Relaxed structures: BaF2

Films of BaF2 with (001) faces were cut to different thicknesses. Each has the bulk's composition, and bare surfaces. The in-plane lattice was held at the bulk's, and all atoms relaxed.

BaF2 (Pnma), relaxed in PBE:
{"group": "Pnma", "cell": {"a": 6.791, "b": 4.109, "c": 7.987}, "sites": [["Ba", "4c", 0.2499, 0.25, 0.6106], ["F", "4c", 0.0224, 0.25, 0.3366], ["F", "4c", 0.1408, 0.25, 0.9271]]}

The (001) surface of BaF2 (Pnma), 4.0 Å film, relaxed in PBE:
6
Lattice="6.7911 0 0 0 4.109 0 0 0 15.6103" pbc="T T F"
F 6.437 1.027 6.585
F 2.626 3.082 6.947
Ba 5.128 3.082 7.396
Ba 1.663 1.027 8.214
F 4.165 1.027 8.664
F 0.355 3.082 9.025

The (001) surface of BaF2 (Pnma), 8.0 Å film, relaxed in PBE:
12
Lattice="6.7911 0 0 0 4.109 0 0 0 19.6039" pbc="T T F"
F 6.587 1.027 6.574
F 2.591 3.082 7.143
Ba 5.157 3.082 7.117
Ba 1.696 1.027 8.499
F 4.363 1.027 8.533
F 6.771 3.082 9.084
F 3.375 3.082 10.52
F 0.967 1.027 11.071
Ba 5.092 1.027 11.105
Ba 1.761 3.082 12.487
F 5.987 3.082 12.461
F 3.191 1.027 13.03

The (001) surface of BaF2 (Pnma), 12.0 Å film, relaxed in PBE:
18
Lattice="6.7911 0 0 0 4.109 0 0 0 23.5974" pbc="T T F"
F 6.543 1.027 6.591
Ba 5.091 3.082 7.085
F 2.512 3.082 7.175
Ba 1.642 1.027 8.548
F 4.283 1.027 8.462
F 6.634 3.082 9.122
F 3.317 3.082 10.515
Ba 5.076 1.027 10.991
F 0.96 1.027 11.124
F 5.831 3.082 12.473
Ba 1.715 3.082 12.607
F 3.474 1.027 13.082
F 0.157 1.027 14.475
Ba 5.149 3.082 15.05
F 2.508 3.082 15.135
F 4.279 1.027 16.422
Ba 1.7 1.027 16.513
F 0.249 3.082 17.006

The (001) surface of BaF2 (Pnma), 16.0 Å film, relaxed in PBE:
24
Lattice="6.7911 0 0 0 4.109 0 0 0 27.591" pbc="T T F"
F 6.573 1.027 6.59
Ba 5.121 3.082 7.075
F 2.541 3.082 7.183
F 4.311 1.027 8.452
Ba 1.673 1.027 8.558
F 6.657 3.082 9.117
F 3.345 3.082 10.535
Ba 5.114 1.027 10.971
F 1.011 1.027 11.14
F 5.884 3.082 12.414
Ba 1.74 3.082 12.643
F 3.568 1.027 13.127
F 0.173 1.027 14.464
Ba 5.136 3.082 14.948
F 2.488 3.082 15.177
F 4.406 1.027 16.451
Ba 1.719 1.027 16.62
F 6.741 3.082 17.056
F 3.262 3.082 18.474
Ba 5.068 1.027 19.033
F 0.915 1.027 19.139
F 5.936 3.082 20.408
Ba 1.725 3.082 20.516
F 3.178 1.027 21.001
